Relaxed structures: Cs2NbBr2I4

Films of Cs2NbBr2I4 were cut with (001) or (110) faces. Each has the bulk's composition, and bare surfaces. Indices refer to the conventional cell of the ordered crystal (C2/m). The in-plane lattice was held at the bulk's, and all atoms relaxed.

The (001) surface of Cs2NbBr2I4 (C2/m), 13.1 Å film, relaxed in r2SCAN (VASP):
18
Lattice="7.9829 0.0227 0 -3.8642 6.9854 0 0 0 22.8612" pbc="T T F"
I -0.384 2.53 6.386
I 1.721 6.113 6.386
Cs 3.606 2.595 6.612
Br -2.468 6.165 6.659
Nb 7.528 0.29 8.06
Br 5.707 1.36 9.471
Cs -0.38 4.938 9.589
I 1.523 1.414 9.74
I 3.625 4.989 9.74
I -1.009 2.902 13.121
I 1.093 6.477 13.121
Cs 2.996 2.953 13.272
Br -3.091 6.531 13.39
Nb 6.935 0.639 14.801
Br 5.085 1.726 16.202
Cs -0.99 5.296 16.25
I 0.895 1.778 16.475
I 3 5.361 16.475

The (001) surface of Cs2NbBr2I4 (C2/m), 13.1 Å film, relaxed in PBEsol (VASP):
18
Lattice="7.794 0.0001 0 -3.7921 6.8094 0 0 0 22.8612" pbc="T T F"
I -0.396 2.505 6.486
I 1.621 5.937 6.486
Cs 3.5 2.524 6.735
Br -2.417 6.001 6.755
Nb 7.325 0.276 8.153
Br 5.502 1.347 9.549
Cs -0.419 4.827 9.612
I 1.468 1.407 9.817
I 3.487 4.842 9.817
I -0.955 2.831 13.044
I 1.064 6.266 13.044
Cs 2.952 2.846 13.249
Br -2.97 6.326 13.312
Nb 6.793 0.588 14.708
Br 4.949 1.672 16.106
Cs -0.968 5.149 16.126
I 0.912 1.736 16.375
I 2.928 5.168 16.375
